Relaxed structures: MoN

In MoN, every Mo atom was replaced by Zr, Hf or Ta. Each began in the structure of MoN, and the atoms and the lattice relaxed within its symmetry.

MoN (P63/mmc), unstable to distortion according to a learned potential, relaxed in AM05 (VASP):
{"group": "P6_3/mmc", "cell": {"a": 2.826, "c": 5.632}, "sites": [["Mo", "2a", 0, 0, 0], ["N", "2d", "1/3", "2/3", 0.75]]}

ZrN (P63/mmc), relaxed in PBE (GPAW):
{"group": "P6_3/mmc", "cell": {"a": 3.194, "c": 5.678}, "sites": [["N", "2d", "1/3", "2/3", 0.75], ["Zr", "2a", 0, 0, 0]]}

ZrN (P63/mmc), relaxed in AM05 (VASP):
{"group": "P6_3/mmc", "cell": {"a": 3.165, "c": 5.647}, "sites": [["N", "2d", "1/3", "2/3", 0.75], ["Zr", "2a", 0, 0, 0]]}

HfN (P63/mmc), relaxed in PBE (GPAW) (doubtful):
{"group": "P6_3/mmc", "cell": {"a": 3.152, "c": 5.69}, "sites": [["Hf", "2a", 0, 0, 0], ["N", "2d", "1/3", "2/3", 0.75]]}

HfN (P63/mmc), relaxed in AM05 (VASP):
{"group": "P6_3/mmc", "cell": {"a": 3.107, "c": 5.611}, "sites": [["Hf", "2a", 0, 0, 0], ["N", "2d", "1/3", "2/3", 0.75]]}

TaN (P63/mmc), relaxed in PBE (GPAW):
{"group": "P6_3/mmc", "cell": {"a": 2.918, "c": 5.913}, "sites": [["N", "2d", "1/3", "2/3", 0.75], ["Ta", "2a", 0, 0, 0]]}

TaN (P63/mmc), held on the lattice of MoN, relaxed in PBE (GPAW):
{"group": "P6_3/mmc", "cell": {"a": 2.857, "c": 5.673}, "sites": [["N", "2d", "1/3", "2/3", 0.75], ["Ta", "2a", 0, 0, 0]]}

TaN (P63/mmc), held on the lattice of MoN, relaxed in AM05 (VASP):
{"group": "P6_3/mmc", "cell": {"a": 2.826, "c": 5.632}, "sites": [["N", "2d", "1/3", "2/3", 0.75], ["Ta", "2a", 0, 0, 0]]}
